Relaxed structures: Na2LaO6I

Biaxial strain was applied to Na2LaO6I in the (11-20) plane. Positive strain is tensile. Indices refer to the conventional cell of the ordered crystal (R-3). The atoms and the rest of the lattice relaxed, so that the only stress is the imposed one.

Na2LaO6I (R-3), relaxed in r2SCAN+rVV10:
{"group": "R-3", "cell": {"a": 5.811, "c": 14.035}, "sites": [["I", "3b", 0, 0, 0.5], ["La", "3a", 0, 0, 0], ["Na", "6c", 0, 0, 0.269], ["O", "18f", 0.0384, 0.2806, 0.5779]]}

Na2LaO6I (R-3), -2% biaxial strain in the (11-20) plane, relaxed in r2SCAN:
{"group": "P-1", "cell": {"a": 5.665, "b": 5.692, "c": 5.74, "alpha": 62.3, "beta": 60.82, "gamma": 60.88}, "sites": [["I", "1h", 0.5, 0.5, 0.5], ["La", "1a", 0, 0, 0], ["Na", "2i", 0.268, 0.2672, 0.2728], ["O", "2i", 0.1761, 0.3863, 0.7026], ["O", "2i", 0.2959, 0.8257, 0.6138], ["O", "2i", 0.3837, 0.6956, 0.1837]]}

Na2LaO6I (R-3), -2% biaxial strain in the (11-20) plane, relaxed in PBEsol:
{"group": "P-1", "cell": {"a": 5.672, "b": 5.702, "c": 5.744, "alpha": 62.12, "beta": 60.66, "gamma": 60.69}, "sites": [["I", "1h", 0.5, 0.5, 0.5], ["La", "1a", 0, 0, 0], ["Na", "2i", 0.2655, 0.2656, 0.2705], ["O", "2i", 0.1775, 0.3803, 0.7072], ["O", "2i", 0.2919, 0.825, 0.6186], ["O", "2i", 0.3776, 0.6987, 0.1849]]}

Na2LaO6I (R-3), -2% biaxial strain in the (11-20) plane, relaxed in r2SCAN+rVV10:
{"group": "P-1", "cell": {"a": 5.642, "b": 5.669, "c": 5.719, "alpha": 62.38, "beta": 60.88, "gamma": 60.94}, "sites": [["I", "1h", 0.5, 0.5, 0.5], ["La", "1a", 0, 0, 0], ["Na", "2i", 0.2684, 0.2668, 0.2723], ["O", "2i", 0.1738, 0.3882, 0.7024], ["O", "2i", 0.2963, 0.8281, 0.6116], ["O", "2i", 0.3856, 0.695, 0.1816]]}

Na2LaO6I (R-3), -1% biaxial strain in the (11-20) plane, relaxed in r2SCAN:
{"group": "P-1", "cell": {"a": 5.723, "b": 5.737, "c": 5.759, "alpha": 61.43, "beta": 60.69, "gamma": 60.72}, "sites": [["I", "1h", 0.5, 0.5, 0.5], ["La", "1a", 0, 0, 0], ["Na", "2i", 0.2683, 0.2685, 0.2711], ["O", "2i", 0.1793, 0.3838, 0.7029], ["O", "2i", 0.2963, 0.8217, 0.6161], ["O", "2i", 0.3826, 0.6991, 0.183]]}

Na2LaO6I (R-3), -1% biaxial strain in the (11-20) plane, relaxed in PBEsol:
{"group": "P-1", "cell": {"a": 5.73, "b": 5.746, "c": 5.765, "alpha": 61.25, "beta": 60.52, "gamma": 60.54}, "sites": [["I", "1h", 0.5, 0.5, 0.5], ["La", "1a", 0, 0, 0], ["Na", "2i", 0.2657, 0.2665, 0.2687], ["O", "2i", 0.1807, 0.3778, 0.7072], ["O", "2i", 0.2922, 0.8206, 0.6216], ["O", "2i", 0.3765, 0.7026, 0.1843]]}

Na2LaO6I (R-3), -1% biaxial strain in the (11-20) plane, relaxed in r2SCAN+rVV10:
{"group": "P-1", "cell": {"a": 5.7, "b": 5.714, "c": 5.737, "alpha": 61.5, "beta": 60.74, "gamma": 60.78}, "sites": [["I", "1h", 0.5, 0.5, 0.5], ["La", "1a", 0, 0, 0], ["Na", "2i", 0.2685, 0.2683, 0.2709], ["O", "2i", 0.1769, 0.3859, 0.7026], ["O", "2i", 0.2967, 0.8241, 0.6139], ["O", "2i", 0.3847, 0.6985, 0.1808]]}

Na2LaO6I (R-3), +1% biaxial strain in the (11-20) plane, relaxed in r2SCAN:
{"group": "P-1", "cell": {"a": 5.787, "b": 5.804, "c": 5.838, "alpha": 119.56, "beta": 90.12, "gamma": 119.71}, "sites": [["I", "1f", 0.5, 0, 0.5], ["La", "1a", 0, 0, 0], ["Na", "2i", 0.2687, 0.5353, 0.7297], ["O", "2i", 0.1864, 0.5654, 0.2978], ["O", "2i", 0.2924, 0.1105, 0.3802], ["O", "2i", 0.3792, 0.0826, 0.8146]]}

Na2LaO6I (R-3), +1% biaxial strain in the (11-20) plane, relaxed in PBEsol:
{"group": "P-1", "cell": {"a": 5.778, "b": 5.814, "c": 5.846, "alpha": 119.74, "beta": 90.1, "gamma": 119.64}, "sites": [["I", "1f", 0.5, 0, 0.5], ["La", "1a", 0, 0, 0], ["Na", "2i", 0.2653, 0.529, 0.7324], ["O", "2i", 0.1884, 0.5604, 0.2938], ["O", "2i", 0.2874, 0.104, 0.374], ["O", "2i", 0.3731, 0.0802, 0.8132]]}

Na2LaO6I (R-3), +1% biaxial strain in the (11-20) plane, relaxed in r2SCAN+rVV10:
{"group": "P-1", "cell": {"a": 5.768, "b": 5.78, "c": 5.815, "alpha": 119.5, "beta": 90.13, "gamma": 119.72}, "sites": [["I", "1f", 0.5, 0, 0.5], ["La", "1a", 0, 0, 0], ["Na", "2i", 0.2692, 0.536, 0.73], ["O", "2i", 0.1839, 0.5651, 0.2981], ["O", "2i", 0.2929, 0.1137, 0.3825], ["O", "2i", 0.3815, 0.0843, 0.8171]]}

Na2LaO6I (R-3), +2% biaxial strain in the (11-20) plane, relaxed in r2SCAN:
{"group": "P-1", "cell": {"a": 5.742, "b": 5.831, "c": 5.892, "alpha": 60.39, "beta": 60.91, "gamma": 60.84}, "sites": [["I", "1h", 0.5, 0.5, 0.5], ["La", "1a", 0, 0, 0], ["Na", "2i", 0.2671, 0.1973, 0.2721], ["O", "2i", 0.1909, 0.7323, 0.7009], ["O", "2i", 0.2868, 0.2733, 0.6214], ["O", "2i", 0.3771, 0.7312, 0.1882]]}

Na2LaO6I (R-3), +2% biaxial strain in the (11-20) plane, relaxed in PBEsol:
{"group": "P-1", "cell": {"a": 5.733, "b": 5.842, "c": 5.886, "alpha": 60.45, "beta": 60.9, "gamma": 60.87}, "sites": [["I", "1h", 0.5, 0.5, 0.5], ["La", "1a", 0, 0, 0], ["Na", "2i", 0.2624, 0.2085, 0.2691], ["O", "2i", 0.1934, 0.7338, 0.7047], ["O", "2i", 0.2807, 0.2749, 0.6278], ["O", "2i", 0.371, 0.7322, 0.1896]]}

Na2LaO6I (R-3), +2% biaxial strain in the (11-20) plane, relaxed in r2SCAN+rVV10:
{"group": "P-1", "cell": {"a": 5.723, "b": 5.806, "c": 5.872, "alpha": 119.62, "beta": 90.24, "gamma": 119.16}, "sites": [["I", "1f", 0.5, 0, 0.5], ["La", "1a", 0, 0, 0], ["Na", "2i", 0.2682, 0.5324, 0.7286], ["O", "2i", 0.1883, 0.5664, 0.2992], ["O", "2i", 0.2873, 0.1088, 0.3812], ["O", "2i", 0.3795, 0.0821, 0.8143]]}

Na2LaO6I (R-3), +2% biaxial strain in the (11-20) plane, other dimensions held, relaxed in r2SCAN:
{"group": "P-1", "cell": {"a": 5.829, "b": 5.867, "c": 5.896, "alpha": 119.6, "beta": 90.0, "gamma": 119.79}, "sites": [["I", "1f", 0.5, 0, 0.5], ["La", "1a", 0, 0, 0], ["Na", "2i", 0.2659, 0.533, 0.728], ["O", "2i", 0.1875, 0.8972, 0.6253], ["O", "2i", 0.2957, 0.9217, 0.1905], ["O", "2i", 0.3736, 0.5656, 0.298]]}

Na2LaO6I (R-3), +2% biaxial strain in the (11-20) plane, other dimensions held, relaxed in PBEsol:
{"group": "P-1", "cell": {"a": 5.822, "b": 5.875, "c": 5.904, "alpha": 119.77, "beta": 90.0, "gamma": 119.7}, "sites": [["I", "1f", 0.5, 0, 0.5], ["La", "1a", 0, 0, 0], ["Na", "2i", 0.2626, 0.5261, 0.7306], ["O", "2i", 0.1896, 0.9043, 0.6322], ["O", "2i", 0.2914, 0.9239, 0.1923], ["O", "2i", 0.3663, 0.5606, 0.2941]]}

Na2LaO6I (R-3), +2% biaxial strain in the (11-20) plane, other dimensions held, relaxed in r2SCAN+rVV10:
{"group": "P-1", "cell": {"a": 5.811, "b": 5.843, "c": 5.872, "alpha": 119.55, "beta": 90.0, "gamma": 119.82}, "sites": [["I", "1f", 0.5, 0, 0.5], ["La", "1a", 0, 0, 0], ["Na", "2i", 0.2661, 0.5337, 0.7283], ["O", "2i", 0.1847, 0.8943, 0.6227], ["O", "2i", 0.2964, 0.9196, 0.1877], ["O", "2i", 0.3758, 0.5652, 0.2986]]}
